Relaxed structures: Cd3S2Se

One point defect at a time was put into Cd3S2Se: Se vacancy; S-on-Se antisite. The perfect cell has 24 atoms. Its lattice was held, and the atoms relaxed.

A neutral Se vacancy in Cd3S2Se (P3m1), 24-atom cell, relaxed in PBE (VASP):
{"group": "P3m1", "cell": {"a": 8.512, "c": 10.439}, "sites": [["Cd", "1a", 0, 0, 0.3839], ["Cd", "1b", "1/3", "2/3", 0.0022], ["Cd", "1c", "2/3", "1/3", 0.6791], ["Cd", "3d", 0.1688, 0.3376, 0.6654], ["Cd", "3d", 0.2666, 0.1333, 0.9952], ["Cd", "3d", 0.5048, 0.0096, 0.3295], ["S", "1b", "1/3", "2/3", 0.7479], ["S", "1c", "2/3", "1/3", 0.4261], ["S", "3d", 0.1693, 0.3387, 0.4148], ["S", "3d", 0.3274, 0.1637, 0.7459], ["Se", "3d", 0.5065, 0.013, 0.0744]]}

A neutral S-on-Se antisite in Cd3S2Se (P3m1), 24-atom cell, relaxed in PBE (VASP):
{"group": "P3m1", "cell": {"a": 8.512, "c": 10.439}, "sites": [["Cd", "1a", 0, 0, 0.3326], ["Cd", "1b", "1/3", "2/3", 0.9895], ["Cd", "1c", "2/3", "1/3", 0.6707], ["Cd", "3d", 0.166, 0.332, 0.6653], ["Cd", "3d", 0.3247, 0.1624, 0.994], ["Cd", "3d", 0.5001, 0.0003, 0.3425], ["S", "1a", 0, 0, 0.084], ["S", "1b", "1/3", "2/3", 0.7428], ["S", "1c", "2/3", "1/3", 0.423], ["S", "3d", 0.1655, 0.331, 0.4182], ["S", "3d", 0.3317, 0.1659, 0.7472], ["Se", "3d", 0.5003, 0.0006, 0.0852]]}
